Relaxed structures: TaNi2Si2

In TaNi2Si2, every Ta atom was replaced by V or Hf. Each began in the structure of TaNi2Si2, and the atoms and the lattice relaxed within its symmetry.

TaNi2Si2 (I4/mmm), relaxed in HSE12s:
{"group": "I4/mmm", "cell": {"a": 3.572, "c": 9.793}, "sites": [["Ni", "4d", 0, 0.5, 0.25], ["Si", "4e", 0, 0, 0.3829], ["Ta", "2a", 0, 0, 0]]}

VNi2Si2 (I4/mmm), spin-polarized, relaxed in HSE12s (doubtful):
{"group": "I4/mmm", "cell": {"a": 3.512, "c": 10.161}, "sites": [["Ni", "4d", 0, 0.5, 0.25], ["Si", "4e", 0, 0, 0.3883], ["V", "2a", 0, 0, 0]]}

VNi2Si2 (I4/mmm), held on the lattice of TaNi2Si2, spin-polarized, relaxed in r2SCAN:
{"group": "I4/mmm", "cell": {"a": 3.574, "c": 9.904}, "sites": [["Ni", "4d", 0, 0.5, 0.25], ["Si", "4e", 0, 0, 0.3861], ["V", "2a", 0, 0, 0]]}

VNi2Si2 (I4/mmm), held on the lattice of TaNi2Si2, spin-polarized, relaxed in PBEsol:
{"group": "I4/mmm", "cell": {"a": 3.568, "c": 9.888}, "sites": [["Ni", "4d", 0, 0.5, 0.25], ["Si", "4e", 0, 0, 0.3859], ["V", "2a", 0, 0, 0]]}

VNi2Si2 (I4/mmm), held on the lattice of TaNi2Si2, spin-polarized, relaxed in HSE06:
{"group": "I4/mmm", "cell": {"a": 3.577, "c": 9.849}, "sites": [["Ni", "4d", 0, 0.5, 0.25], ["Si", "4e", 0, 0, 0.3855], ["V", "2a", 0, 0, 0]]}

VNi2Si2 (I4/mmm), held on the lattice of TaNi2Si2, spin-polarized, relaxed in HSE12s:
{"group": "I4/mmm", "cell": {"a": 3.572, "c": 9.793}, "sites": [["Ni", "4d", 0, 0.5, 0.25], ["Si", "4e", 0, 0, 0.385], ["V", "2a", 0, 0, 0]]}
